Relaxed structures: Ca3Cu2O4Cl2

Biaxial strain was applied to Ca3Cu2O4Cl2 in the (100) plane. Positive strain is tensile. Indices refer to the conventional cell of the ordered crystal (I4/mmm). The atoms and the rest of the lattice relaxed, so that the only stress is the imposed one.

Ca3Cu2O4Cl2 (I4/mmm), -2% biaxial strain in the (100) plane, relaxed in r2SCAN (VASP):
{"group": "Immm", "cell": {"a": 3.77, "b": 3.899, "c": 21.003}, "sites": [["Ca", "2b", 0, 0.5, 0.5], ["Ca", "4j", 0, 0.5, 0.3511], ["Cl", "4j", 0, 0.5, 0.2029], ["Cu", "4j", 0, 0.5, 0.0709], ["O", "4i", 0, 0, 0.0753], ["O", "4i", 0, 0, 0.4247]]}

Ca3Cu2O4Cl2 (I4/mmm), -2% biaxial strain in the (100) plane, relaxed in PBEsol (VASP):
{"group": "Immm", "cell": {"a": 3.751, "b": 3.88, "c": 20.669}, "sites": [["Ca", "2b", 0, 0.5, 0.5], ["Ca", "4j", 0, 0.5, 0.3499], ["Cl", "4j", 0, 0.5, 0.2039], ["Cu", "4j", 0, 0.5, 0.0707], ["O", "4i", 0, 0, 0.0759], ["O", "4i", 0, 0, 0.4238]]}

Ca3Cu2O4Cl2 (I4/mmm), -1% biaxial strain in the (100) plane, relaxed in r2SCAN (VASP):
{"group": "Immm", "cell": {"a": 3.809, "b": 3.872, "c": 21.218}, "sites": [["Ca", "2a", 0, 0, 0], ["Ca", "4i", 0, 0, 0.1479], ["Cl", "4i", 0, 0, 0.2979], ["Cu", "4i", 0, 0, 0.4292], ["O", "4j", 0, 0.5, 0.0748], ["O", "4j", 0, 0.5, 0.4252]]}

Ca3Cu2O4Cl2 (I4/mmm), -1% biaxial strain in the (100) plane, relaxed in PBEsol (VASP):
{"group": "Immm", "cell": {"a": 3.789, "b": 3.853, "c": 20.88}, "sites": [["Ca", "2a", 0, 0, 0], ["Ca", "4i", 0, 0, 0.1491], ["Cl", "4i", 0, 0, 0.2968], ["Cu", "4i", 0, 0, 0.4293], ["O", "4j", 0, 0.5, 0.0757], ["O", "4j", 0, 0.5, 0.4245]]}

Ca3Cu2O4Cl2 (I4/mmm), +1% biaxial strain in the (100) plane, relaxed in r2SCAN (VASP):
{"group": "Immm", "cell": {"a": 3.824, "b": 3.886, "c": 21.646}, "sites": [["Ca", "2b", 0, 0.5, 0.5], ["Ca", "4j", 0, 0.5, 0.3544], ["Cl", "4j", 0, 0.5, 0.1999], ["Cu", "4j", 0, 0.5, 0.0703], ["O", "4i", 0, 0, 0.0738], ["O", "4i", 0, 0, 0.4262]]}

Ca3Cu2O4Cl2 (I4/mmm), +1% biaxial strain in the (100) plane, relaxed in PBEsol (VASP):
{"group": "Immm", "cell": {"a": 3.804, "b": 3.866, "c": 21.302}, "sites": [["Ca", "2a", 0, 0, 0], ["Ca", "4i", 0, 0, 0.147], ["Cl", "4i", 0, 0, 0.2987], ["Cu", "4i", 0, 0, 0.4295], ["O", "4j", 0, 0.5, 0.0748], ["O", "4j", 0, 0.5, 0.4254]]}

Ca3Cu2O4Cl2 (I4/mmm), +2% biaxial strain in the (100) plane, relaxed in r2SCAN (VASP):
{"group": "Immm", "cell": {"a": 3.804, "b": 3.924, "c": 21.861}, "sites": [["Ca", "2b", 0, 0.5, 0.5], ["Ca", "4j", 0, 0.5, 0.3556], ["Cl", "4j", 0, 0.5, 0.1987], ["Cu", "4j", 0, 0.5, 0.0701], ["O", "4i", 0, 0, 0.0733], ["O", "4i", 0, 0, 0.4267]]}

Ca3Cu2O4Cl2 (I4/mmm), +2% biaxial strain in the (100) plane, relaxed in PBEsol (VASP):
{"group": "Immm", "cell": {"a": 3.783, "b": 3.904, "c": 21.513}, "sites": [["Ca", "2b", 0, 0.5, 0.5], ["Ca", "4j", 0, 0.5, 0.3542], ["Cl", "4j", 0, 0.5, 0.2001], ["Cu", "4j", 0, 0.5, 0.0702], ["O", "4i", 0, 0, 0.0741], ["O", "4i", 0, 0, 0.4257]]}

Ca3Cu2O4Cl2 (I4/mmm), +2% biaxial strain in the (100) plane, other dimensions held, relaxed in r2SCAN (VASP):
{"group": "Immm", "cell": {"a": 3.847, "b": 3.924, "c": 21.861}, "sites": [["Ca", "2b", 0, 0.5, 0.5], ["Ca", "4j", 0, 0.5, 0.3559], ["Cl", "4j", 0, 0.5, 0.1984], ["Cu", "4j", 0, 0.5, 0.0703], ["O", "4i", 0, 0, 0.0733], ["O", "4i", 0, 0, 0.4268]]}

Ca3Cu2O4Cl2 (I4/mmm), +2% biaxial strain in the (100) plane, other dimensions held, relaxed in PBEsol (VASP):
{"group": "Immm", "cell": {"a": 3.828, "b": 3.904, "c": 21.513}, "sites": [["Ca", "2a", 0, 0, 0], ["Ca", "4i", 0, 0, 0.1456], ["Cl", "4i", 0, 0, 0.3001], ["Cu", "4i", 0, 0, 0.4296], ["O", "4j", 0, 0.5, 0.0742], ["O", "4j", 0, 0.5, 0.4259]]}
